Relaxed structures from a DFT study of Li on Hf's site in HfO2 (P21/c)

They can include metastable forms and reference structures, such as a clean host or a free molecule. Learned potentials proposed many of the starting structures, and made any amorphous part.

A periodic cell (Hf23LiO48, charge -3), relaxed in DD-RSH-CAM:
72
Lattice="5.9776 -5.1817 -5.2301 5.9776 5.1817 -5.2301 3.3847 0 10.4407" pbc="T T T"
O 8.439 0.846 -7.031
Hf 10.24 -0.192 -6.8
Hf 7.324 -2.853 -6.259
Hf 7.284 2.41 -6.304
O 9.024 -1.696 -6.048
O 10.874 1.226 -5.31
O 6.16 3.856 -5.227
O 11.335 -1.265 -5.096
O 6.217 -1.249 -5.108
O 8.046 -3.401 -4.458
O 8.037 1.723 -4.433
Hf 9.7 -2.395 -4.174
Hf 9.751 2.829 -4.138
Hf 6.866 0.212 -3.714
Hf 11.972 0.212 -3.695
O 8.599 -0.843 -3.412
O 5.31 1.29 -2.759
O 10.404 1.345 -2.72
O 5.178 -3.776 -2.628
O 5.826 -1.326 -2.509
O 10.878 -1.32 -2.48
O 5.675 3.747 -2.453
O 2.524 0.857 -1.841
O 7.612 0.882 -1.819
O 12.708 0.871 -1.821
O 7.641 -4.282 -1.697
Hf 4.227 -0.24 -1.554
Hf 9.316 -0.211 -1.526
Hf 14.473 -0.2 -1.512
Hf 6.434 -2.856 -1.12
Hf 6.412 2.384 -1.102
O 3.058 -1.744 -0.822
O 8.151 -1.704 -0.794
O 8.14 3.445 -0.796
O 4.879 1.247 -0.139
O 9.98 1.263 -0.12
O 5.345 -1.252 0.1
O 10.45 -1.246 0.122
O 7.163 -3.434 0.843
O 7.179 1.716 0.8
O 12.275 1.729 0.794
Hf 8.898 -2.388 1.078
Hf 8.887 2.819 1.069
Hf 6.001 0.206 1.522
Hf 11.12 0.221 1.537
Li 1.132 0.177 1.583
O 2.711 -0.903 1.836
O 7.736 -0.857 1.801
O 12.812 -0.858 1.775
O 7.717 4.31 1.815
O 9.586 -3.878 2.437
O 4.465 1.342 2.479
O 9.54 1.352 2.486
O 5.012 -1.339 2.723
O 10.006 -1.349 2.726
O 10.051 3.854 2.672
O 6.767 0.892 3.395
Hf 3.277 -0.206 3.633
Hf 8.466 -0.23 3.7
Hf 5.586 -2.791 4.135
Hf 5.581 2.381 4.134
O 7.268 -1.685 4.426
O 7.23 3.514 4.422
O 9.008 -3.818 4.963
O 9.123 1.233 5.092
O 4.041 1.274 5.095
O 4.465 -1.25 5.315
O 6.355 1.717 6.001
Hf 8.095 -2.467 6.312
Hf 8.082 2.867 6.292
Hf 5.176 0.211 6.715
O 6.882 -0.9 7.018

A periodic cell (Hf23LiO48, charge -2, net moment 1 μB), relaxed in DD-RSH-CAM:
72
Lattice="5.9776 -5.1817 -5.2301 5.9776 5.1817 -5.2301 3.3847 0 10.4407" pbc="T T T"
O 8.466 0.873 -7.047
Hf 10.243 -0.194 -6.792
Hf 7.313 -2.836 -6.257
Hf 7.282 2.404 -6.314
O 9.02 -1.688 -6.036
O 10.838 1.254 -5.297
O 6.164 3.864 -5.224
O 6.213 -1.252 -5.098
O 11.338 -1.255 -5.107
O 8.044 -3.42 -4.444
O 8.022 1.736 -4.431
Hf 9.693 -2.393 -4.174
Hf 9.709 2.834 -4.116
Hf 6.859 0.221 -3.713
Hf 11.963 0.202 -3.707
O 8.586 -0.845 -3.413
O 5.304 1.307 -2.76
O 10.406 1.344 -2.719
O 5.276 -3.769 -2.606
O 5.795 -1.288 -2.495
O 10.876 -1.318 -2.486
O 5.685 3.76 -2.46
O 12.737 0.891 -1.865
O 2.51 0.878 -1.847
O 7.614 0.896 -1.829
O 7.642 -4.289 -1.57
Hf 4.198 -0.201 -1.554
Hf 9.309 -0.213 -1.532
Hf 14.473 -0.203 -1.531
Hf 6.324 -2.744 -1.073
Hf 6.42 2.398 -1.111
O 3.042 -1.711 -0.791
O 8.121 -1.702 -0.806
O 8.167 3.454 -0.791
O 9.998 1.247 -0.116
O 4.886 1.258 -0.141
O 10.434 -1.269 0.12
O 5.328 -1.25 0.117
O 7.203 -3.508 0.733
O 7.194 1.706 0.788
O 12.308 1.696 0.786
Hf 8.898 -2.392 1.066
Hf 8.893 2.812 1.075
Li 1.084 0.071 1.292
Hf 6.019 0.231 1.515
Hf 11.116 0.21 1.54
O 7.71 -0.9 1.809
O 12.814 -0.863 1.792
O 7.706 4.286 1.816
O 2.672 -0.882 1.897
O 9.582 -3.872 2.429
O 4.465 1.327 2.478
O 9.541 1.34 2.486
O 5.003 -1.349 2.734
O 10.006 -1.342 2.728
O 10.047 3.852 2.671
O 6.77 0.895 3.384
Hf 3.424 -0.289 3.661
Hf 8.464 -0.235 3.703
Hf 5.609 -2.828 4.147
Hf 5.585 2.387 4.13
O 7.268 -1.687 4.443
O 7.228 3.528 4.428
O 9.02 -3.83 4.97
O 4.03 1.248 5.074
O 9.124 1.237 5.086
O 4.497 -1.273 5.317
O 6.345 1.716 5.991
Hf 8.1 -2.461 6.313
Hf 8.075 2.868 6.294
Hf 5.177 0.214 6.716
O 6.867 -0.909 7.033

A periodic cell (Hf23LiO48, net moment 1 μB), relaxed in DD-RSH-CAM:
72
Lattice="5.9776 -5.1817 -5.2301 5.9776 5.1817 -5.2301 3.3847 0 10.4407" pbc="T T T"
O 8.425 0.815 -7.03
Hf 10.184 -0.207 -6.775
Hf 7.277 2.385 -6.319
O 8.944 -1.854 -5.873
O 10.835 1.248 -5.277
O 6.149 3.815 -5.206
O 6.262 -1.29 -5.128
O 11.33 -1.243 -5.104
O 8.027 1.711 -4.448
Hf 4.735 -2.467 -4.126
Hf 9.897 -2.311 -4.106
Hf 9.704 2.805 -4.127
Li 6.874 4.804 -3.762
Hf 6.867 0.203 -3.73
Hf 12.018 0.239 -3.702
O 7.876 -3.404 -3.412
O 8.613 -0.881 -3.408
O 5.311 1.296 -2.752
O 10.455 1.347 -2.71
O 5.187 -3.799 -2.553
O 5.785 -1.3 -2.53
O 10.913 -1.309 -2.505
O 5.676 3.779 -2.462
O 7.865 -3.881 -2.222
O 7.651 0.933 -1.873
O 12.828 0.977 -1.923
O 2.472 0.879 -1.8
Hf 4.173 -0.201 -1.564
Hf 9.316 -0.193 -1.539
Hf 14.494 -0.215 -1.511
Hf 6.271 -2.732 -1.081
Hf 6.438 2.382 -1.139
O 3.044 -1.736 -0.802
O 8.077 -1.66 -0.816
O 8.104 3.593 -0.783
O 4.872 1.272 -0.13
O 10.017 1.267 -0.129
O 5.331 -1.265 0.094
O 10.415 -1.268 0.086
O 7.27 -3.635 0.541
O 7.212 1.693 0.733
O 12.369 1.631 0.751
Hf 8.869 -2.399 0.984
Hf 8.89 2.826 1.064
Hf 6.048 0.22 1.485
Hf 11.114 0.215 1.511
O 7.678 -0.957 1.81
O 12.744 -0.963 1.883
O 2.669 -0.901 1.882
O 7.698 4.249 1.871
O 9.577 -3.853 2.381
O 4.513 1.344 2.453
O 9.547 1.346 2.461
O 4.997 -1.324 2.742
O 9.978 -1.329 2.666
O 10.04 3.863 2.68
O 6.796 0.922 3.347
Hf 3.465 -0.284 3.631
Hf 8.444 -0.219 3.689
Hf 10.595 -2.754 3.969
Hf 5.631 -2.821 4.145
Hf 5.609 2.388 4.134
O 7.295 -1.679 4.475
O 7.2 3.586 4.485
O 9.208 -3.836 5.001
O 4.034 1.246 5.025
O 9.114 1.206 5.088
O 4.493 -1.277 5.31
O 6.342 1.679 5.977
Hf 8.043 2.83 6.306
Hf 5.17 0.186 6.705
O 6.854 -0.924 7.039
